Relaxed structures: GeSi2

The amount of Ga in GeSi2 was varied, by putting it in place of one Ge atom (site 3 of 4) in cells of 48 and 12 atoms. In each cell the atoms and the lattice relaxed.

GeSi2 (P3m1), relaxed in PBEsol (GPAW):
{"group": "P3m1", "cell": {"a": 3.902, "c": 19.109}, "sites": [["Ge", "1a", 0, 0, 0.3734], ["Ge", "1a", 0, 0, 0.7504], ["Ge", "1b", "1/3", "2/3", 0.4192], ["Ge", "1c", "2/3", "1/3", 0.082], ["Si", "1a", 0, 0, 0.2476], ["Si", "1a", 0, 0, 0.8765], ["Si", "1b", "1/3", "2/3", 0.0392], ["Si", "1b", "1/3", "2/3", 0.545], ["Si", "1b", "1/3", "2/3", 0.9162], ["Si", "1c", "2/3", "1/3", 0.2082], ["Si", "1c", "2/3", "1/3", 0.5846], ["Si", "1c", "2/3", "1/3", 0.7077]]}

Ga substituting for Ge (site 3 of 4) in GeSi2 (P3m1), 6.25% Ga, relaxed in PBEsol (GPAW):
{"group": "P3m1", "cell": {"a": 7.789, "c": 19.183}, "sites": [["Ga", "1a", 0, 0, 0.4234], ["Ge", "1b", "1/3", "2/3", 0.3732], ["Ge", "1b", "1/3", "2/3", 0.7524], ["Ge", "1c", "2/3", "1/3", 0.0811], ["Ge", "3d", 0.1668, 0.3336, 0.0817], ["Ge", "3d", 0.3288, 0.1644, 0.3715], ["Ge", "3d", 0.3331, 0.1665, 0.7506], ["Ge", "3d", 0.5015, 0.003, 0.4194], ["Si", "1a", 0, 0, 0.0389], ["Si", "1a", 0, 0, 0.5477], ["Si", "1a", 0, 0, 0.9162], ["Si", "1b", "1/3", "2/3", 0.2476], ["Si", "1b", "1/3", "2/3", 0.8774], ["Si", "1c", "2/3", "1/3", 0.2061], ["Si", "1c", "2/3", "1/3", 0.585], ["Si", "1c", "2/3", "1/3", 0.7078], ["Si", "3d", 0.0002, 0.5001, 0.5451], ["Si", "3d", 0.1667, 0.3334, 0.2074], ["Si", "3d", 0.1668, 0.3336, 0.586], ["Si", "3d", 0.1677, 0.3354, 0.7084], ["Si", "3d", 0.3333, 0.1666, 0.8763], ["Si", "3d", 0.3348, 0.1674, 0.2468], ["Si", "3d", 0.5, 0, 0.0386], ["Si", "3d", 0.5001, 0.0003, 0.9162]]}

Ga substituting for Ge (site 3 of 4) in GeSi2 (P3m1), 25% Ga, relaxed in PBEsol (GPAW):
12
Lattice="3.8746 0 0 -1.9373 3.3555 0 0 0 19.4213" pbc="T T T"
Si 0 2.237 0.724
Ge 1.937 1.119 1.555
Si 1.937 1.119 3.965
Si 0 0 4.743
Ge 0 0 7.132
Ga 0 2.237 8.24
Si 0 2.237 10.658
Si 1.937 1.119 11.434
Si 1.937 1.119 13.785
Ge 0 0 14.618
Si 0 0 17.026
Si 0 2.237 17.794
